Relaxed structures: ZrO2

The amount of N in ZrO2 was varied, by putting it in place of one O atom in cells of 27, 18 and 9 atoms. In each cell the atoms and the lattice relaxed.

ZrO2 (P-3m1), relaxed in r2SCAN+D3(BJ) (VASP):
{"group": "P-3m1", "cell": {"a": 3.265, "c": 4.572}, "sites": [["O", "2d", "1/3", "2/3", 0.2088], ["Zr", "1a", 0, 0, 0]]}

ZrO2 (P-3m1), relaxed in PBE+D3(BJ) (VASP):
{"group": "P-3m1", "cell": {"a": 3.266, "c": 4.581}, "sites": [["O", "2d", "1/3", "2/3", 0.2107], ["Zr", "1a", 0, 0, 0]]}

N substituting for O in ZrO2 (P-3m1), 5.56% N, spin-polarized, relaxed in r2SCAN+D3(BJ) (VASP):
{"group": "R3m", "cell": {"a": 9.819, "c": 13.668}, "sites": [["N", "3a", 0, 0, 0.6347], ["O", "3a", 0, 0, 0.2894], ["O", "3a", 0, 0, 0.9588], ["O", "9b", 0.217, 0.1085, 0.4869], ["O", "9b", 0.2205, 0.1103, 0.8194], ["O", "9b", 0.2221, 0.4441, 0.8174], ["O", "18c", 0.0028, 0.3351, 0.9581], ["Zr", "9b", 0.1088, 0.5544, 0.2235], ["Zr", "9b", 0.1111, 0.5555, 0.5554], ["Zr", "9b", 0.1111, 0.2222, 0.2204]]}

N substituting for O in ZrO2 (P-3m1), 5.56% N, spin-polarized, relaxed in PBE+D3(BJ) (VASP):
{"group": "R3m", "cell": {"a": 9.821, "c": 13.661}, "sites": [["N", "3a", 0, 0, 0.6348], ["O", "3a", 0, 0, 0.2904], ["O", "3a", 0, 0, 0.9589], ["O", "9b", 0.2171, 0.1086, 0.4864], ["O", "9b", 0.2211, 0.1105, 0.8182], ["O", "9b", 0.2222, 0.4444, 0.8166], ["O", "18c", 0.0031, 0.3351, 0.9589], ["Zr", "9b", 0.1094, 0.5547, 0.2244], ["Zr", "9b", 0.1111, 0.2221, 0.2205], ["Zr", "9b", 0.1111, 0.2222, 0.888]]}

N substituting for O in ZrO2 (P-3m1), 8.33% N, spin-polarized, relaxed in r2SCAN+D3(BJ) (VASP):
{"group": "P31m", "cell": {"a": 5.677, "c": 9.101}, "sites": [["N", "1a", 0, 0, 0.6157], ["O", "1a", 0, 0, 0.1029], ["O", "2b", "1/3", "2/3", 0.1037], ["O", "2b", "1/3", "2/3", 0.6034], ["O", "3c", 0, 0.3237, 0.3951], ["O", "3c", 0, 0.3333, 0.8951], ["Zr", "3c", 0, 0.6627, 0.4997], ["Zr", "3c", 0, 0.6667, 0.9992]]}

N substituting for O in ZrO2 (P-3m1), 8.33% N, spin-polarized, relaxed in PBE+D3(BJ) (VASP):
{"group": "P31m", "cell": {"a": 5.679, "c": 9.095}, "sites": [["N", "1a", 0, 0, 0.6155], ["O", "1a", 0, 0, 0.1037], ["O", "2b", "1/3", "2/3", 0.1044], ["O", "2b", "1/3", "2/3", 0.6053], ["O", "3c", 0, 0.324, 0.3942], ["O", "3c", 0, 0.3333, 0.8936], ["Zr", "3c", 0, 0.6638, 0.5006], ["Zr", "3c", 0, 0.6668, 0.9988]]}

N substituting for O in ZrO2 (P-3m1), 16.7% N, spin-polarized, relaxed in r2SCAN+D3(BJ) (VASP):
9
Lattice="3.2914 0 4.5281 -1.6457 2.8504 4.5281 -1.6457 -2.8504 4.5281" pbc="T T T"
Zr -0.02 -0.011 4.538
Zr -1.626 2.838 4.538
O -1.693 -0.98 5.481
O 1.644 -0.894 5.481
O 0.05 1.874 5.481
N 0 -1.9 8.014
O -1.646 0.95 8.127
O 1.646 0.95 8.136
Zr 0.001 0.023 9.067

N substituting for O in ZrO2 (P-3m1), 16.7% N, spin-polarized, relaxed in PBE+D3(BJ) (VASP):
9
Lattice="3.2918 0 4.5132 -1.6459 2.8508 4.5132 -1.6459 -2.8508 4.5132" pbc="T T T"
Zr -0.014 -0.008 4.518
Zr -1.632 2.842 4.518
O -1.691 -0.979 5.478
O 1.644 -0.897 5.478
O 0.047 1.876 5.478
N 0 -1.901 7.991
O -1.646 0.95 8.084
O 1.646 0.95 8.094
Zr 0 0.016 9.032
